Crystal record: Ti2W2Cu3 (P3m1)

Ti2W2Cu3 was derived from Ta4Cu3 (P6/mmm) by replacing 50% of the Ta by Ti in an ordered pattern, then replacing Ta by W.

Method
Structure relaxed by r2SCAN in our DFT code. Relaxed separately: the hybrid HSE06 (our DFT code), the machine-learned potential PET-MAD-S 1.6 and the hybrid HISS (our DFT code).

Computing times, on virtual CPUs of a shared AMD EPYC server
Method | k-points | One run
r2SCAN (our DFT code) | 9×9×8 | 83 s on 1 CPU
r2SCAN (GPAW) | 9×9×8 | not given
r2SCAN+SOC (our DFT code) | 9×9×8 | 2.3 min on 2 CPUs
mBEEF (VASP) | 9×9×8 | not given
HSE06 (our DFT code) | 7×7×7 | 58 s on 6 CPUs
HISS (our DFT code) | 7×7×7 | 69 s on 6 CPUs
PET-MAD-S 1.6 | n/a | under 1 s on 1 CPU
One run is the wall time to compute the 7-atom cell from scratch, at fixed geometry with those k-points, plus any analysis of its bands, orbitals and charges, which differs between methods.

HSE06 tends to make a metal's bands too wide and its moments too large, so a GGA is often nearer to measurement. HISS tends to make a metal's bands too wide and its moments too large, so a GGA is often nearer to measurement. HISS is a doubly range-separated hybrid on PBE, with exact exchange only at middle range. The density of states is a broadened average over interpolated bands, and can be 20% or more from the value at the Fermi level itself.

Properties
Formation energy (eV/atom): r2SCAN gives 0.058, HSE06 gives 0.155, PET-MAD-S 1.6 gives 0.064
Volume per atom (Å³): r2SCAN gives 13.97, HSE06 gives 14.10, PET-MAD-S 1.6 gives 13.97, HISS gives 14.03
Bulk modulus (GPa): PET-MAD-S 1.6 gives 164
Density of states at E_F (states/eV per atom): r2SCAN gives 0.77, HSE06 gives 0.54, HISS gives 0.49

It has no band gap in r2SCAN, and the states at the Fermi level are mainly Ti d and W d. It has none in HSE06 or HISS either.

Stability
At 0 K, PET-MAD-S 1.6 finds no imaginary vibration in a supercell of 56 atoms. In r2SCAN it is unstable against its elements.

Structure
data_Ti2W2Cu3
_symmetry_space_group_name_H-M 'P3m1'
_symmetry_Int_Tables_number 156
_cell_length_a 4.782
_cell_length_b 4.782
_cell_length_c 4.938
_cell_angle_alpha 90
_cell_angle_beta 90
_cell_angle_gamma 120
loop_
_atom_site_label
_atom_site_fract_x
_atom_site_fract_y
_atom_site_fract_z
Cu1 0.0016 0.5008 0.4968
W1 0.3333 0.6667 0.9758
Ti1 0.6667 0.3333 0.9884
Ti2 0 0 0.2598
W2 0 0 0.7855